Relaxed structures: MgZnO2

In MgZnO2, every Mg atom was replaced by Cu or Sn. Each began in the structure of MgZnO2, and the atoms and the lattice relaxed within its symmetry.

MgZnO2 (I-42d), relaxed in r2SCAN (VASP):
{"group": "I-42d", "cell": {"a": 4.543, "c": 9.163}, "sites": [["Mg", "4b", 0, 0, 0.5], ["O", "8d", 0.2459, 0.25, 0.625], ["Zn", "4a", 0, 0, 0]]}

CuZnO2 (I-42d), spin-polarized, relaxed in r2SCAN (VASP):
{"group": "I-42d", "cell": {"a": 4.566, "c": 8.923}, "sites": [["Cu", "4b", 0, 0, 0.5], ["O", "8d", 0.2494, 0.25, 0.625], ["Zn", "4a", 0, 0, 0]]}

CuZnO2 (I-42d), spin-polarized, relaxed in PBEsol (VASP):
{"group": "I-42d", "cell": {"a": 4.525, "c": 9.02}, "sites": [["Cu", "4b", 0, 0, 0.5], ["O", "8d", 0.2482, 0.25, 0.625], ["Zn", "4a", 0, 0, 0]]}

SnZnO2 (I-42d), unstable to distortion according to a learned potential, relaxed in PBEsol (VASP):
{"group": "I-42d", "cell": {"a": 5.018, "c": 9.627}, "sites": [["O", "8d", 0.1936, 0.25, 0.125], ["Sn", "4b", 0, 0, 0.5], ["Zn", "4a", 0, 0, 0]]}
